Computed properties of Ti2PtAg (P4/mmm)

This crystal was derived from Ti2PtCu (P4/mmm; itself made from CuZr by substitution) by replacing Cu by Ag.

Method
The geometry is from PBEsol (GPAW, 650 eV cutoff) under symmetry constraints. Values from the machine-learned potential PET-OMat-S and RPBE (VASP) follow a separate relaxation.

Computing times, on virtual CPUs of a shared server
Method | k-points | One run
PBEsol (GPAW) | 11×11×6 | 88 s on 2 CPUs
RPBE (VASP) | 11×11×6 | not given
SCAN (VASP) | 11×11×6 | not given
PET-OMat-S | n/a | under 1 s on 1 CPU
One run is the wall time to compute the 4-atom cell from scratch, at fixed geometry with those k-points, plus any analysis of its bands, orbitals and charges, which differs between methods.

The cell's proportions changed by 52% as it relaxed. The density of states is a broadened average over interpolated bands, and can be 20% or more from the value at the Fermi level itself. In a related crystal, the mean Fermi velocity still moved on a denser k-mesh. The Fermi velocity is from interpolated bands, which at times puts it 10 to 20% too low.

Structure
The crystal is tetragonal (P4/mmm). Its primitive cell in POSCAR format:
Ti2PtAg
1.0
2.7926 0 0
0 2.7926 0
0 0 8.0268
Ti Ag Pt
2 1 1
Direct
0.5 0.5 0.2629
0.5 0.5 0.7371
0 0 0
0 0 0.5

Stability
At 0 K, PET-OMat-S finds no imaginary vibration in a supercell of 64 atoms.

Properties
Property | Method and value
Formation energy (eV/atom) | PBEsol gives −0.431, PET-OMat-S gives −0.414, RPBE gives −0.382
Volume per atom (Å³) | PBEsol gives 15.65, PET-OMat-S gives 16.39, RPBE gives 16.80
Bulk modulus (GPa) | PET-OMat-S gives 134
Density of states at E_F (states/eV per atom) | PBEsol gives 1.23, RPBE gives 1.37
Mean Fermi velocity (10⁵ m/s) | PBEsol gives 3.0, RPBE gives 2.8

It has no band gap in PBEsol, and the states at the Fermi level are mainly Ti d. The force field EAM has no result, as it relaxes the parent to another structure.